Relaxed structures: MoVS4

One point defect at a time was put into a sheet of MoVS4: S vacancy (next to 2 Mo and 1 V); S vacancy (next to 1 Mo and 2 V); V-on-Mo antisite. The perfect cell has 36 atoms. Its lattice was held, and the atoms relaxed.

A sheet of MoVS4, relaxed in r2SCAN:
36
Lattice="-5.5365 9.5538 0 -5.5365 -9.5538 0 0 0 16.0634" pbc="T T F"
S -4.652 -7.961 6.548
S -7.349 -6.369 6.523
S -4.652 -4.777 6.548
S -7.349 -3.185 6.523
S -4.652 -1.592 6.548
S -7.349 0 6.523
S -1.812 0 6.523
S -4.652 1.592 6.548
S -7.349 3.185 6.523
S -4.652 4.777 6.548
S -7.349 6.369 6.523
S -4.652 7.961 6.548
V -5.517 -6.369 8.034
Mo -2.778 -4.777 8.034
V -5.517 -3.185 8.034
Mo -8.315 -1.592 8.034
Mo -2.778 -1.592 8.034
V -11.054 0 8.034
V -5.517 0 8.034
Mo -8.315 1.592 8.034
Mo -2.778 1.592 8.034
V -5.517 3.185 8.034
Mo -2.778 4.777 8.034
V -5.517 6.369 8.034
S -4.652 -7.961 9.52
S -7.349 -6.369 9.545
S -4.652 -4.777 9.52
S -7.349 -3.185 9.545
S -4.652 -1.592 9.52
S -7.349 0 9.545
S -1.812 0 9.545
S -4.652 1.592 9.52
S -7.349 3.185 9.545
S -4.652 4.777 9.52
S -7.349 6.369 9.545
S -4.652 7.961 9.52

A sheet of MoVS4, relaxed in r2SCAN+SOC:
36
Lattice="-5.5363 9.5546 0 -5.5363 -9.5546 0 0 0 16.0634" pbc="T T F"
S -4.652 -7.962 6.547
S -7.348 -6.37 6.523
S -4.652 -4.777 6.547
S -7.348 -3.185 6.523
S -4.652 -1.592 6.547
S -7.348 0 6.523
S -1.812 0 6.523
S -4.652 1.592 6.547
S -7.348 3.185 6.523
S -4.652 4.777 6.547
S -7.348 6.37 6.523
S -4.652 7.962 6.547
V -5.517 -6.37 8.034
Mo -2.778 -4.777 8.034
V -5.517 -3.185 8.034
Mo -8.315 -1.592 8.034
Mo -2.778 -1.592 8.034
V -11.053 0 8.034
V -5.517 0 8.034
Mo -8.315 1.592 8.034
Mo -2.778 1.592 8.034
V -5.517 3.185 8.034
Mo -2.778 4.777 8.034
V -5.517 6.37 8.034
S -4.652 -7.962 9.52
S -7.348 -6.37 9.545
S -4.652 -4.777 9.52
S -7.348 -3.185 9.545
S -4.652 -1.592 9.52
S -7.348 0 9.545
S -1.812 0 9.545
S -4.652 1.592 9.52
S -7.348 3.185 9.545
S -4.652 4.777 9.52
S -7.348 6.37 9.545
S -4.652 7.962 9.52

A neutral S vacancy (next to 2 Mo and 1 V) in a sheet of MoVS4, 36-atom cell, relaxed in r2SCAN:
35
Lattice="-5.5365 9.5538 0 -5.5365 -9.5538 0 0 0 16.0634" pbc="T T F"
S -4.567 -1.627 6.441
S -4.567 1.627 6.441
S -4.66 -7.902 6.54
S -7.344 -6.359 6.527
S -7.383 -3.215 6.491
S -1.761 0 6.528
S -7.383 3.215 6.491
S -7.344 6.359 6.527
S -4.66 7.902 6.54
S -4.669 -4.752 6.56
S -4.669 4.752 6.56
S -7.281 0 6.966
V -5.265 0 7.881
Mo -2.785 -4.756 8.048
V -5.568 -3.139 8.004
Mo -8.382 -1.7 8.022
Mo -2.766 -1.599 8.026
V -11.009 0 8.034
Mo -2.766 1.599 8.026
Mo -8.382 1.7 8.022
V -5.568 3.139 8.004
Mo -2.785 4.756 8.048
V -5.553 -6.331 8.058
V -5.553 6.331 8.058
S -4.651 -7.957 9.529
S -4.686 -4.725 9.51
S -4.676 -1.557 9.486
S -1.793 0 9.532
S -4.676 1.557 9.486
S -4.686 4.725 9.51
S -4.651 7.957 9.529
S -7.368 -6.38 9.562
S -7.371 -3.171 9.551
S -7.371 3.171 9.551
S -7.368 6.38 9.562

A neutral S vacancy (next to 2 Mo and 1 V) in a sheet of MoVS4, 36-atom cell, relaxed in PBEsol:
35
Lattice="-5.447 9.4098 0 -5.447 -9.4098 0 0 0 16.0634" pbc="T T F"
S -4.488 -1.606 6.445
S -4.488 1.606 6.445
S -4.597 -7.783 6.539
S -7.217 -6.26 6.521
S -7.256 -3.17 6.487
S -1.739 0 6.514
S -7.256 3.17 6.487
S -7.217 6.26 6.521
S -4.597 7.783 6.539
S -4.592 -4.688 6.555
S -4.592 4.688 6.555
S -7.179 0 6.865
V -5.221 0 7.876
V -5.475 -3.091 8.005
Mo -8.238 -1.658 8.015
Mo -2.708 -1.57 8.032
V -10.845 0 8.033
Mo -2.708 1.57 8.032
Mo -8.238 1.658 8.015
V -5.475 3.091 8.005
V -5.467 -6.238 8.066
Mo -2.74 -4.683 8.054
Mo -2.74 4.683 8.054
V -5.467 6.238 8.066
S -4.573 -7.841 9.533
S -4.614 -4.653 9.523
S -4.605 -1.526 9.487
S -4.605 1.526 9.487
S -4.614 4.653 9.523
S -4.573 7.841 9.533
S -7.244 -6.282 9.581
S -7.245 -3.118 9.557
S -1.761 0 9.556
S -7.245 3.118 9.557
S -7.244 6.282 9.581

A neutral S vacancy (next to 2 Mo and 1 V) in a sheet of MoVS4, 36-atom cell, relaxed in r2SCAN+SOC:
35
Lattice="-5.5363 9.5546 0 -5.5363 -9.5546 0 0 0 16.0634" pbc="T T F"
S -4.567 -1.627 6.441
S -4.567 1.627 6.441
S -4.66 -7.903 6.54
S -7.344 -6.36 6.527
S -7.383 -3.215 6.491
S -1.761 0 6.528
S -7.383 3.215 6.491
S -7.344 6.36 6.527
S -4.66 7.903 6.54
S -4.669 -4.753 6.56
S -4.669 4.753 6.56
S -7.281 0 6.965
V -5.266 0 7.881
Mo -2.785 -4.756 8.048
V -5.568 -3.139 8.004
Mo -8.381 -1.7 8.022
Mo -2.766 -1.6 8.026
V -11.008 0 8.034
Mo -2.766 1.6 8.026
Mo -8.381 1.7 8.022
V -5.568 3.139 8.004
Mo -2.785 4.756 8.048
V -5.553 -6.332 8.058
V -5.553 6.332 8.058
S -4.65 -7.958 9.529
S -4.686 -4.725 9.51
S -4.677 -1.557 9.486
S -1.793 0 9.533
S -4.677 1.557 9.486
S -4.686 4.725 9.51
S -4.65 7.958 9.529
S -7.368 -6.38 9.562
S -7.37 -3.171 9.551
S -7.37 3.171 9.551
S -7.368 6.38 9.562

A neutral S vacancy (next to 1 Mo and 2 V) in a sheet of MoVS4, 36-atom cell, relaxed in r2SCAN:
35
Lattice="-5.5365 9.5538 0 -5.5365 -9.5538 0 0 0 16.0634" pbc="T T F"
S -7.39 -6.325 6.446
S -1.854 -0.044 6.446
S -4.675 -4.714 6.474
S -7.362 -3.141 6.523
S -7.31 0.022 6.514
S -7.31 3.163 6.514
S -7.362 6.325 6.523
S -4.675 7.898 6.474
S -4.649 -1.585 6.551
S -4.618 1.592 6.553
S -4.649 4.77 6.551
S -4.707 -7.961 7.061
V -5.635 -6.156 7.955
Mo -8.305 -4.763 8.027
Mo -2.803 -4.826 8.019
V -5.532 -3.178 8.03
Mo -2.768 -1.606 8.027
Mo -8.34 -1.543 8.019
V -5.487 0.004 8.049
Mo -8.181 1.592 8.046
Mo -2.72 1.592 8.003
V -5.487 3.181 8.049
V -5.532 6.362 8.03
V -5.635 9.341 7.955
S -7.319 -6.365 9.534
S -4.667 -4.79 9.522
S -7.358 -3.141 9.528
S -4.634 -1.601 9.518
S -1.782 -0.004 9.534
S -4.585 1.592 9.511
S -4.634 4.786 9.518
S -7.358 6.326 9.528
S -4.667 7.974 9.522
S -7.338 0.004 9.561
S -7.338 3.181 9.561

A neutral S vacancy (next to 1 Mo and 2 V) in a sheet of MoVS4, 36-atom cell, relaxed in PBEsol:
35
Lattice="-5.447 9.4098 0 -5.447 -9.4098 0 0 0 16.0634" pbc="T T F"
S -7.272 -6.227 6.439
S -1.825 -0.046 6.439
S -4.602 -4.633 6.476
S -7.238 -3.099 6.512
S -4.579 -1.558 6.547
S -7.183 0.018 6.504
S -7.183 3.119 6.504
S -4.579 4.694 6.547
S -7.238 6.236 6.512
S -4.602 7.77 6.476
S -4.551 1.568 6.55
S -4.622 -7.842 6.991
V -5.539 -6.083 7.952
Mo -8.169 -4.689 8.031
Mo -2.752 -4.749 8.019
V -5.451 -3.123 8.035
Mo -2.722 -1.584 8.031
Mo -8.199 -1.524 8.019
Mo -8.052 1.568 8.044
Mo -2.67 1.568 8.005
V -5.452 6.26 8.035
V -5.539 9.219 7.952
V -5.406 0.003 8.054
V -5.406 3.134 8.054
S -7.195 -6.269 9.544
S -4.595 -4.717 9.522
S -7.237 -3.095 9.545
S -4.562 -1.576 9.53
S -1.748 -0.005 9.544
S -4.513 1.568 9.52
S -4.562 4.713 9.53
S -7.237 6.232 9.545
S -4.595 7.854 9.522
S -7.218 0.002 9.572
S -7.218 3.134 9.572

A neutral S vacancy (next to 1 Mo and 2 V) in a sheet of MoVS4, 36-atom cell, relaxed in r2SCAN+SOC:
35
Lattice="-5.5363 9.5546 0 -5.5363 -9.5546 0 0 0 16.0634" pbc="T T F"
S -7.39 -6.326 6.446
S -1.854 -0.044 6.446
S -4.674 -4.714 6.475
S -7.361 -3.141 6.523
S -7.31 0.022 6.514
S -7.31 3.163 6.514
S -7.361 6.326 6.523
S -4.674 7.899 6.475
S -4.649 -1.585 6.551
S -4.618 1.592 6.553
S -4.649 4.77 6.551
S -4.706 -7.962 7.061
V -5.635 -6.157 7.955
Mo -8.305 -4.763 8.027
Mo -2.803 -4.827 8.019
V -5.531 -3.178 8.03
Mo -2.768 -1.607 8.027
Mo -8.34 -1.543 8.019
V -5.487 0.004 8.049
Mo -8.18 1.592 8.047
Mo -2.72 1.592 8.003
V -5.487 3.181 8.049
V -5.531 6.362 8.03
V -5.635 9.342 7.955
S -7.319 -6.366 9.534
S -4.666 -4.79 9.522
S -7.357 -3.142 9.528
S -4.633 -1.601 9.518
S -1.783 -0.004 9.534
S -4.585 1.592 9.51
S -4.633 4.786 9.518
S -7.357 6.327 9.528
S -4.666 7.975 9.522
S -7.338 0.004 9.561
S -7.338 3.181 9.561

A neutral V-on-Mo antisite in a sheet of MoVS4, 36-atom cell, relaxed in r2SCAN:
36
Lattice="-5.5365 9.5538 0 -5.5365 -9.5538 0 0 0 16.0634" pbc="T T F"
S -7.352 -6.371 6.513
S -7.345 -3.194 6.515
S -4.65 -1.595 6.539
S -1.816 0.001 6.513
S -4.65 4.779 6.539
S -7.345 6.378 6.515
S -4.615 -7.961 6.582
S -4.648 -4.778 6.555
S -7.365 0.027 6.558
S -4.656 1.592 6.552
S -7.365 3.157 6.558
S -4.648 7.962 6.555
V -5.557 -6.368 8.034
Mo -2.765 -4.746 8.034
V -5.521 -3.179 8.034
Mo -8.301 -1.623 8.034
Mo -2.775 -1.591 8.034
V -5.505 -0.025 8.034
V -0.02 -0.001 8.034
V -8.322 1.592 8.034
Mo -2.767 1.592 8.034
V -5.505 3.21 8.034
Mo -2.775 4.776 8.034
V -5.521 6.363 8.034
S -4.615 -7.961 9.486
S -4.648 -4.778 9.513
S -4.65 -1.595 9.528
S -7.365 0.027 9.51
S -4.656 1.592 9.516
S -7.365 3.157 9.51
S -4.65 4.779 9.528
S -4.648 7.962 9.513
S -7.352 -6.371 9.555
S -7.345 -3.194 9.553
S -1.816 0.001 9.555
S -7.345 6.378 9.553

A neutral V-on-Mo antisite in a sheet of MoVS4, 36-atom cell, relaxed in PBEsol:
36
Lattice="-5.447 9.4098 0 -5.447 -9.4098 0 0 0 16.0634" pbc="T T F"
S -7.229 -6.275 6.496
S -4.576 -4.704 6.547
S -7.222 -3.142 6.5
S -4.575 -1.57 6.539
S -7.245 0.03 6.546
S -1.782 0.001 6.496
S -4.578 1.568 6.545
S -7.245 3.106 6.546
S -4.575 4.707 6.539
S -7.222 6.278 6.5
S -4.576 7.841 6.547
S -4.544 -7.842 6.582
V -5.478 -6.267 8.034
Mo -8.164 -4.706 8.034
Mo -2.717 -4.68 8.034
V -5.445 -3.134 8.034
Mo -8.164 -1.593 8.034
Mo -2.717 -1.567 8.034
V -5.427 -0.015 8.034
V -0.031 -0.006 8.034
V -8.176 1.568 8.034
Mo -2.714 1.568 8.034
V -5.427 3.152 8.034
V -5.445 6.271 8.034
S -4.544 -7.842 9.486
S -4.576 -4.704 9.52
S -4.575 -1.57 9.529
S -7.245 0.03 9.522
S -4.578 1.568 9.523
S -7.245 3.106 9.522
S -4.575 4.707 9.529
S -4.576 7.841 9.52
S -7.229 -6.275 9.572
S -7.222 -3.142 9.568
S -1.782 0.001 9.572
S -7.222 6.278 9.568

A neutral V-on-Mo antisite in a sheet of MoVS4, 36-atom cell, relaxed in r2SCAN+SOC:
36
Lattice="-5.5363 9.5546 0 -5.5363 -9.5546 0 0 0 16.0634" pbc="T T F"
S -7.352 -6.37 6.513
S -7.344 -3.195 6.516
S -4.65 -1.595 6.535
S -1.816 0.001 6.513
S -4.65 4.78 6.535
S -7.344 6.38 6.516
S -4.615 -7.962 6.577
S -4.648 -4.779 6.556
S -7.364 0.029 6.559
S -4.657 1.592 6.553
S -7.364 3.156 6.559
S -4.648 7.964 6.556
V -5.552 -6.373 8.034
Mo -2.764 -4.746 8.034
V -5.519 -3.174 8.034
Mo -8.3 -1.623 8.034
Mo -2.78 -1.59 8.034
V -5.505 -0.03 8.034
V -0.015 0.003 8.034
V -8.327 1.592 8.034
Mo -2.766 1.592 8.034
V -5.505 3.214 8.034
Mo -2.78 4.775 8.034
V -5.519 6.359 8.034
S -4.615 -7.962 9.491
S -4.648 -4.779 9.512
S -4.65 -1.595 9.533
S -7.364 0.029 9.509
S -4.657 1.592 9.515
S -7.364 3.156 9.509
S -4.65 4.78 9.533
S -4.648 7.964 9.512
S -7.352 -6.37 9.554
S -7.344 -3.195 9.552
S -1.816 0.001 9.554
S -7.344 6.38 9.552
